Relaxed structures: Al4PAs2Sb

In Al4PAs2Sb, every Al atom was replaced by Ga or In. Each began in the structure of Al4PAs2Sb, and the atoms and the lattice relaxed within its symmetry.

Al4PAs2Sb (P-42m), relaxed in LDA (GPAW):
{"group": "P-42m", "cell": {"a": 5.703, "c": 5.699}, "sites": [["Al", "4n", 0.2367, 0.2367, 0.7543], ["As", "2e", 0, 0.5, 0], ["P", "1c", 0, 0, 0.5], ["Sb", "1b", 0.5, 0.5, 0.5]]}

Al4PAs2Sb (P-42m), relaxed in SCAN+rVV10 (VASP):
{"group": "P-42m", "cell": {"a": 5.738, "c": 5.734}, "sites": [["Al", "4n", 0.2363, 0.2363, 0.7547], ["As", "2e", 0, 0.5, 0], ["P", "1c", 0, 0, 0.5], ["Sb", "1b", 0.5, 0.5, 0.5]]}

Ga4PAs2Sb (P-42m), relaxed in LDA (GPAW):
{"group": "P-42m", "cell": {"a": 5.689, "c": 5.683}, "sites": [["As", "2e", 0, 0.5, 0], ["Ga", "4n", 0.2381, 0.2381, 0.7533], ["P", "1c", 0, 0, 0.5], ["Sb", "1b", 0.5, 0.5, 0.5]]}

Ga4PAs2Sb (P-42m), relaxed in SCAN+rVV10 (VASP):
{"group": "P-42m", "cell": {"a": 5.715, "c": 5.704}, "sites": [["As", "2e", 0, 0.5, 0], ["Ga", "4n", 0.2377, 0.2377, 0.7536], ["P", "1c", 0, 0, 0.5], ["Sb", "1b", 0.5, 0.5, 0.5]]}

In4PAs2Sb (P-42m), relaxed in LDA (GPAW):
{"group": "P-42m", "cell": {"a": 6.081, "c": 6.058}, "sites": [["As", "2e", 0, 0.5, 0], ["In", "4n", 0.2378, 0.2378, 0.7536], ["P", "1c", 0, 0, 0.5], ["Sb", "1b", 0.5, 0.5, 0.5]]}

In4PAs2Sb (P-42m), relaxed in SCAN+rVV10 (VASP):
{"group": "P-42m", "cell": {"a": 6.141, "c": 6.117}, "sites": [["As", "2e", 0, 0.5, 0], ["In", "4n", 0.2382, 0.2382, 0.754], ["P", "1c", 0, 0, 0.5], ["Sb", "1b", 0.5, 0.5, 0.5]]}

Ga4PAs2Sb (P-42m), held on the lattice of Al4PAs2Sb, relaxed in r2SCAN (VASP):
{"group": "P-42m", "cell": {"a": 5.753, "c": 5.748}, "sites": [["As", "2e", 0, 0.5, 0], ["Ga", "4n", 0.2374, 0.2374, 0.7534], ["P", "1c", 0, 0, 0.5], ["Sb", "1b", 0.5, 0.5, 0.5]]}

Ga4PAs2Sb (P-42m), held on the lattice of Al4PAs2Sb, relaxed in PBEsol (VASP):
{"group": "P-42m", "cell": {"a": 5.751, "c": 5.747}, "sites": [["As", "2e", 0, 0.5, 0], ["Ga", "4n", 0.2371, 0.2371, 0.7532], ["P", "1c", 0, 0, 0.5], ["Sb", "1b", 0.5, 0.5, 0.5]]}

Ga4PAs2Sb (P-42m), held on the lattice of Al4PAs2Sb, relaxed in LDA (GPAW):
{"group": "P-42m", "cell": {"a": 5.703, "c": 5.699}, "sites": [["As", "2e", 0, 0.5, 0], ["Ga", "4n", 0.2381, 0.2381, 0.7533], ["P", "1c", 0, 0, 0.5], ["Sb", "1b", 0.5, 0.5, 0.5]]}

Ga4PAs2Sb (P-42m), held on the lattice of Al4PAs2Sb, relaxed in SCAN+rVV10 (VASP):
{"group": "P-42m", "cell": {"a": 5.738, "c": 5.734}, "sites": [["As", "2e", 0, 0.5, 0], ["Ga", "4n", 0.2378, 0.2378, 0.7538], ["P", "1c", 0, 0, 0.5], ["Sb", "1b", 0.5, 0.5, 0.5]]}
